Crystal record: MoNbCrN3 (Imm2)

MoNbCrN3 was modelled from TaNbVN3 (Imm2; itself made from NbN by substitution) by replacing V by Cr, then replacing Ta by Mo.

Structure relaxed by PBEsol in the program VASP. Relaxed separately: the machine-learned potential SevenNet-0.

Computing times, on virtual CPUs of a shared server
Method | k-points | One run
PBEsol (VASP) | 13×13×13 | 3.7 min on 6 CPUs
SevenNet-0 | n/a | under 1 s on 1 CPU
One run is the wall time to compute the 6-atom cell from scratch, at fixed geometry with those k-points, plus any analysis of its bands, orbitals and charges, which differs between methods.

A machine-learned potential finds that this structure, once disturbed, distorts and gains at least 34 meV per atom. The density of states is a broadened average over interpolated bands, and can be 20% or more from the value at the Fermi level itself. Bulk MoNbCrN3 was computed with parallel spins. At its relaxed geometry under PBEsol, one antiparallel start ends about 90 meV per magnetic atom higher, and no other order was tried.

data_MoNbCrN3
_symmetry_space_group_name_H-M 'Imm2'
_symmetry_Int_Tables_number 44
_cell_length_a 2.998
_cell_length_b 4.227
_cell_length_c 9.162
_cell_angle_alpha 90
_cell_angle_beta 90
_cell_angle_gamma 90
loop_
_atom_site_label
_atom_site_fract_x
_atom_site_fract_y
_atom_site_fract_z
N1 0 0 0.9793
N2 0 0 0.334
N3 0 0 0.6825
Cr1 0 0.5 0.3362
Nb1 0.5 0 0.1558
Mo1 0 0.5 0.012

At 0 K, SevenNet-0 finds it unstable, with imaginary vibration in a supercell of 48 atoms (down to 90i cm⁻¹).

Property | Method and value
Formation energy (eV/atom) | PBEsol gives −0.726, SevenNet-0 gives −0.546
Spin moment per atom (μB) | PBEsol gives 0.45
Volume per atom (Å³) | PBEsol gives 9.67, SevenNet-0 gives 10.27
Bulk modulus (GPa) | SevenNet-0 gives 258
Density of states at E_F (states/eV per atom) | PBEsol gives 0.46

It has no band gap in PBEsol, and the states at the Fermi level are mainly Mo d and Cr d.